Relaxed structures: SiO2

In SiO2, one O atom in 16 (site 3 of 8) was replaced by N, F or As. All runs used one cell of 24 atoms, in which the atoms and the lattice relaxed.

N substituting for O (site 3 of 8) in SiO2 (P1), 1 in 16, spin-polarized, relaxed in PBE:
24
Lattice="3.1081 -3.4663 -6.1408 -3.457 3.4676 -6.1638 3.3576 6.9109 -0.008" pbc="T T T"
Si 2.112 6.419 -10.706
O 3.438 5.893 -9.916
Si -1.431 2.203 -9.197
O 2.198 2.779 -8.577
O 0.247 4.572 -8.282
O -0.262 1.969 -8.072
Si 0.853 3.13 -7.745
O 1.171 3.212 -6.158
N 6.067 3.464 -6.09
O -0.576 1.885 -4.688
O 4.386 1.819 -4.585
Si 0.671 2.941 -4.63
O 0.984 6.825 -4.229
O 2.58 -0.163 -4.13
O 0.141 4.316 -3.94
O 4.97 4.255 -3.761
Si 1.555 8.291 -3.751
Si 3.144 1.313 -3.657
O 1.92 2.383 -3.741
Si 0.436 5.698 -3.154
O 0.729 -0.652 -2.285
O 2.128 8.101 -2.221
O 1.579 5.51 -1.995
Si 2.68 6.673 -1.608

As substituting for O (site 3 of 8) in SiO2 (P1), 1 in 16, spin-polarized, relaxed in PBE:
24
Lattice="3.0827 -3.5382 -6.2612 -3.4971 3.5662 -6.335 3.1873 6.9147 0.0008" pbc="T T T"
Si 2.056 6.422 -10.836
O 3.147 5.857 -9.744
Si -1.613 2.274 -9.595
O 1.88 2.525 -8.686
O 0.157 4.616 -8.646
O 1.876 -2.269 -8.424
O -0.687 2.16 -8.241
Si 0.578 3.169 -7.943
O 0.843 3.312 -6.339
As -2.824 3.858 -6.244
O 4.384 1.737 -4.785
Si 0.566 2.966 -4.758
O -0.735 1.968 -4.695
O 2.638 -0.285 -4.33
O 1.877 2.271 -4.063
O 0.723 6.898 -4.103
Si 3.123 1.226 -3.879
O 4.791 4.152 -3.866
O 0.191 4.314 -3.92
Si 1.313 8.364 -3.643
Si 0.244 5.699 -3.076
O 3.623 6.259 -2.936
O 1.333 5.618 -1.839
Si 2.581 6.698 -1.751
